Relaxed structures: InGaAlN3

Films of InGaAlN3 with (100) faces were cut to different thicknesses. Each has the bulk's composition, and bare surfaces. Indices refer to the conventional cell of the ordered crystal (P21). The in-plane lattice was held at the bulk's, and all atoms relaxed.

The (100) surface of InGaAlN3 (P21), 4.9 Å film, relaxed in PBEsol (Quantum ESPRESSO):
12
Lattice="5.2757 0 0 0 5.6687 0 0 0 16.2709" pbc="T T F"
N 4.502 1.729 6.562
In 0.006 3.666 6.553
N 2.089 3.774 6.561
Ga 2.691 2.013 6.765
N 1.816 0.845 8.037
Al 5.188 0.93 8.146
Al 2.55 4.767 8.125
N 4.454 4.851 8.234
Ga 0.053 3.684 9.506
N 4.727 1.922 9.71
In 2.644 2.031 9.718
N 1.864 3.967 9.709

The (100) surface of InGaAlN3 (P21), 9.8 Å film, relaxed in PBEsol (Quantum ESPRESSO):
24
Lattice="5.2757 0 0 0 5.6687 0 0 0 21.1807" pbc="T T F"
N 4.516 1.738 6.526
In 0.015 3.663 6.642
N 2.084 3.753 6.618
Ga 2.71 2.006 6.759
N 1.832 0.831 7.99
Al 5.211 0.923 8.057
Al 2.581 4.768 8.108
N 4.477 4.861 8.249
N 4.739 1.958 9.603
In 2.562 1.926 9.745
N 1.908 3.983 9.732
Ga 5.223 3.849 9.773
In 5.2 0.95 11.436
N 4.546 4.562 11.449
Ga 2.585 4.696 11.408
N 2.102 0.918 11.578
N 1.839 3.683 12.932
Al 2.573 1.953 13.123
Al 5.219 3.777 13.072
N 4.469 2.044 13.191
Ga 0.072 0.87 14.422
In 2.653 4.881 14.539
N 4.722 4.791 14.562
N 1.878 1.138 14.654

The (100) surface of InGaAlN3 (P21), 14.7 Å film, relaxed in PBEsol (Quantum ESPRESSO):
36
Lattice="5.2757 0 0 0 5.6687 0 0 0 26.0905" pbc="T T F"
N 4.519 1.74 6.534
In 0.019 3.665 6.634
N 2.089 3.756 6.608
Ga 2.713 2.009 6.762
N 1.835 0.833 7.995
Al 5.213 0.925 8.066
Al 2.584 4.768 8.101
N 4.48 4.861 8.243
N 4.745 1.953 9.617
In 2.567 1.924 9.75
N 1.912 3.981 9.721
Ga 5.228 3.847 9.76
N 4.545 4.573 11.431
Ga 2.588 4.694 11.398
In 5.206 0.953 11.469
N 2.102 0.907 11.585
N 1.85 3.681 12.899
Al 5.23 3.774 13.004
Al 2.592 1.951 13.086
N 4.488 2.043 13.191
N 4.74 4.817 14.505
In 2.568 4.771 14.622
Ga 5.226 1.03 14.692
N 1.907 1.151 14.659
Ga 2.59 1.877 16.33
In 5.205 3.8 16.341
N 4.55 1.743 16.37
N 2.107 3.771 16.474
N 1.843 0.863 17.847
Al 5.222 0.956 17.99
Al 2.576 4.799 18.025
N 4.473 4.891 18.096
Ga 0.075 3.715 19.329
N 4.726 1.969 19.482
In 2.657 2.059 19.457
N 1.881 3.984 19.557
